Relaxed structures: SnSSe

One point defect at a time was put into SnSSe: S vacancy (site 1 of 3); Sn vacancy (next to 3 S and 3 Se); H interstitial. The perfect cell has 36 atoms. Its lattice was held, and the atoms relaxed.

SnSSe (P3m1), relaxed in PBE+D3(BJ) (VASP):
{"group": "P3m1", "cell": {"a": 3.754, "c": 17.706}, "sites": [["S", "1a", 0, 0, 0.4185], ["S", "1c", "2/3", "1/3", 0.2553], ["S", "1c", "2/3", "1/3", 0.5744], ["Se", "1a", 0, 0, 0.0949], ["Se", "1a", 0, 0, 0.7475], ["Se", "1c", "2/3", "1/3", 0.9122], ["Sn", "1b", "1/3", "2/3", 0.0037], ["Sn", "1b", "1/3", "2/3", 0.3371], ["Sn", "1b", "1/3", "2/3", 0.6564]]}

A neutral S vacancy (site 1 of 3) in SnSSe (P3m1), 36-atom cell, relaxed in PBE+D3(BJ) (VASP):
35
Lattice="7.508 0 0 -3.754 6.5021 0 0 0 17.7057" pbc="T T T"
Se 1.923 1.11 1.547
Se 5.683 1.123 1.558
Se 0.049 4.363 1.562
Se 3.814 4.36 1.558
Se 1.774 3.171 4.496
Se 5.493 3.171 4.514
Se 3.621 6.425 4.482
Se -0.121 6.453 4.496
Sn -0.127 2.092 6.097
Sn -2.006 5.346 6.097
Sn 1.746 5.343 6.095
Sn 3.617 2.088 6.151
S -0.115 4.268 7.545
S 1.697 0.98 7.559
S 5.512 0.994 7.586
S 3.617 4.276 7.586
S 3.452 0.041 10.227
S 1.762 2.969 10.227
S -1.795 3.298 10.315
Sn 2.082 5.537 11.084
Sn 3.809 2.199 11.699
Sn 0.066 2.393 11.964
Sn -1.648 5.362 11.964
S 5.739 1.133 13.08
S 3.851 4.404 13.08
S 1.924 1.111 13.242
S 0.378 4.553 13.155
Se 0.047 0.027 16.023
Se 3.829 0.045 16.026
Se -1.799 3.296 16.012
Se 1.954 3.293 16.026
Sn 0.059 2.2 17.631
Sn 3.818 2.204 17.638
Sn -1.819 5.453 17.631
Sn 1.937 5.453 17.656

A neutral Sn vacancy (next to 3 S and 3 Se) in SnSSe (P3m1), 36-atom cell, spin-polarized, relaxed in PBE+D3(BJ) (VASP):
{"group": "P3m1", "cell": {"a": 7.508, "c": 17.706}, "sites": [["S", "1b", "1/3", "2/3", 0.5779], ["S", "1c", "2/3", "1/3", 0.4159], ["S", "1c", "2/3", "1/3", 0.7418], ["S", "3d", 0.1651, 0.3303, 0.4118], ["S", "3d", 0.1666, 0.3331, 0.7423], ["S", "3d", 0.3328, 0.1664, 0.5782], ["Se", "1b", "1/3", "2/3", 0.24], ["Se", "1b", "1/3", "2/3", 0.9167], ["Se", "1c", "2/3", "1/3", 0.109], ["Se", "3d", 0.1647, 0.3295, 0.0994], ["Se", "3d", 0.3227, 0.1614, 0.2443], ["Se", "3d", 0.3372, 0.1686, 0.9152], ["Sn", "1a", 0, 0, 0.0048], ["Sn", "1a", 0, 0, 0.6598], ["Sn", "3d", 0.0003, 0.5001, 0.6596], ["Sn", "3d", 0.0061, 0.5031, 0.3378], ["Sn", "3d", 0.5003, 0.0005, 0.0083]]}

A neutral H interstitial in SnSSe (P3m1), 36-atom cell, relaxed in PBE+D3(BJ) (VASP):
37
Lattice="7.508 0 0 -3.754 6.5021 0 0 0 17.7057" pbc="T T T"
Sn 1.882 5.48 0.043
Sn 0.011 2.229 0.074
Sn -1.869 5.485 0.074
Se 5.536 1.166 1.62
Se 3.727 4.299 1.62
Se 0.002 4.394 1.685
Se 1.903 1.157 1.775
H 0.857 0.553 2.723
Se 3.699 0.019 4.59
Se 7.41 0.002 4.59
Se 1.815 3.282 4.59
Se 5.571 3.275 4.581
Sn -0.068 2.189 6.198
Sn 3.689 2.189 6.197
Sn -1.943 5.437 6.198
Sn 1.774 5.417 6.257
S 1.81 1.104 7.647
S 5.566 1.108 7.658
S -0.091 4.341 7.682
S 3.692 4.354 7.658
S -0.023 0.045 10.372
S 3.728 0.051 10.371
S 1.858 3.291 10.371
S 5.601 3.292 10.378
Sn -0.022 2.212 11.817
Sn 3.73 2.212 11.82
Sn -1.9 5.465 11.817
Sn 1.858 5.466 11.806
S 1.854 1.129 13.269
S 5.604 1.124 13.272
S -0.009 4.388 13.261
S 3.725 4.379 13.272
Se -1.706 3.408 15.998
Se 3.742 0.039 16.104
Se 0.026 0.073 16.15
Se 1.854 3.308 16.104
Sn 3.943 2.335 17.437
